Relaxed structures: YZrZn2

In YZrZn2, a fraction x of the Zn atoms was replaced by Cd. Every composition used one cell of 8 atoms with 4 of these sites, and the atoms and the lattice relaxed.

YZrZn2 (P4/mmm), relaxed in r2SCAN (our DFT code):
{"group": "P4/mmm", "cell": {"a": 3.435, "c": 6.881}, "sites": [["Y", "1a", 0, 0, 0], ["Zn", "2h", 0.5, 0.5, 0.2747], ["Zr", "1b", 0, 0, 0.5]]}

YZrZn2 (P4/mmm), relaxed in N12 (VASP):
{"group": "P4/mmm", "cell": {"a": 3.416, "c": 6.848}, "sites": [["Y", "1a", 0, 0, 0], ["Zn", "2h", 0.5, 0.5, 0.2719], ["Zr", "1b", 0, 0, 0.5]]}

YZrZn2 (P4/mmm), relaxed in BLYP (VASP):
{"group": "P4/mmm", "cell": {"a": 3.51, "c": 6.96}, "sites": [["Y", "1a", 0, 0, 0], ["Zn", "2h", 0.5, 0.5, 0.2722], ["Zr", "1b", 0, 0, 0.5]]}

YZrZn2 (P4/mmm), relaxed in vdW-DF (SIESTA):
{"group": "P4/mmm", "cell": {"a": 3.507, "c": 6.902}, "sites": [["Y", "1a", 0, 0, 0], ["Zn", "2h", 0.5, 0.5, 0.2742], ["Zr", "1b", 0, 0, 0.5]]}

Y2Zr2Zn3Cd (I4mm), relaxed in PBEsol (our DFT code):
{"group": "I4mm", "cell": {"a": 4.869, "c": 13.833}, "sites": [["Cd", "2a", 0, 0, 0.1336], ["Y", "4b", 0, 0.5, 0.496], ["Zn", "2a", 0, 0, 0.3638], ["Zn", "2a", 0, 0, 0.6383], ["Zn", "2a", 0, 0, 0.8631], ["Zr", "4b", 0, 0.5, 0.2546]]}

YZrZnCd (I4/mmm), relaxed in PBEsol (our DFT code):
{"group": "I4/mmm", "cell": {"a": 4.948, "c": 13.951}, "sites": [["Cd", "4e", 0, 0, 0.1338], ["Y", "4c", 0, 0.5, 0], ["Zn", "4e", 0, 0, 0.362], ["Zr", "4d", 0, 0.5, 0.25]]}

YZrZnCd (I4/mmm), relaxed in N12 (VASP):
{"group": "I4/mmm", "cell": {"a": 4.96, "c": 14.106}, "sites": [["Cd", "4e", 0, 0, 0.1332], ["Y", "4c", 0, 0.5, 0], ["Zn", "4e", 0, 0, 0.3632], ["Zr", "4d", 0, 0.5, 0.25]]}

YZrZnCd (I4/mmm), relaxed in BLYP (VASP):
{"group": "I4/mmm", "cell": {"a": 5.107, "c": 14.319}, "sites": [["Cd", "4e", 0, 0, 0.133], ["Y", "4c", 0, 0.5, 0], ["Zn", "4e", 0, 0, 0.3631], ["Zr", "4d", 0, 0.5, 0.25]]}

YZrZnCd (I4/mmm), relaxed in HSE06 (our DFT code):
{"group": "I4/mmm", "cell": {"a": 4.972, "c": 14.41}, "sites": [["Cd", "4e", 0, 0, 0.1336], ["Y", "4c", 0, 0.5, 0], ["Zn", "4e", 0, 0, 0.3627], ["Zr", "4d", 0, 0.5, 0.25]]}

YZrZnCd (I4/mmm), relaxed in vdW-DF (SIESTA):
{"group": "I4/mmm", "cell": {"a": 5.052, "c": 14.421}, "sites": [["Cd", "4e", 0, 0, 0.133], ["Y", "4c", 0, 0.5, 0], ["Zn", "4e", 0, 0, 0.3631], ["Zr", "4d", 0, 0.5, 0.25]]}

Y2Zr2ZnCd3 (I4mm), relaxed in PBEsol (our DFT code):
{"group": "I4mm", "cell": {"a": 4.989, "c": 14.199}, "sites": [["Cd", "2a", 0, 0, 0.1341], ["Cd", "2a", 0, 0, 0.3671], ["Cd", "2a", 0, 0, 0.6348], ["Y", "4b", 0, 0.5, 0.4968], ["Zn", "2a", 0, 0, 0.862], ["Zr", "4b", 0, 0.5, 0.2542]]}

YZrCd2 (P4/mmm), relaxed in r2SCAN (our DFT code):
{"group": "P4/mmm", "cell": {"a": 3.599, "c": 7.302}, "sites": [["Cd", "2h", 0.5, 0.5, 0.268], ["Y", "1a", 0, 0, 0], ["Zr", "1b", 0, 0, 0.5]]}

YZrCd2 (P4/mmm), relaxed in PBEsol (our DFT code):
{"group": "P4/mmm", "cell": {"a": 3.581, "c": 7.122}, "sites": [["Cd", "2h", 0.5, 0.5, 0.2687], ["Y", "1a", 0, 0, 0], ["Zr", "1b", 0, 0, 0.5]]}

YZrCd2 (P4/mmm), relaxed in HSE06 (our DFT code):
{"group": "P4/mmm", "cell": {"a": 3.583, "c": 7.404}, "sites": [["Cd", "2h", 0.5, 0.5, 0.2678], ["Y", "1a", 0, 0, 0], ["Zr", "1b", 0, 0, 0.5]]}

YZrCd2 (P4/mmm), relaxed in vdW-DF (SIESTA):
{"group": "P4/mmm", "cell": {"a": 3.635, "c": 7.447}, "sites": [["Cd", "2h", 0.5, 0.5, 0.2658], ["Y", "1a", 0, 0, 0], ["Zr", "1b", 0, 0, 0.5]]}
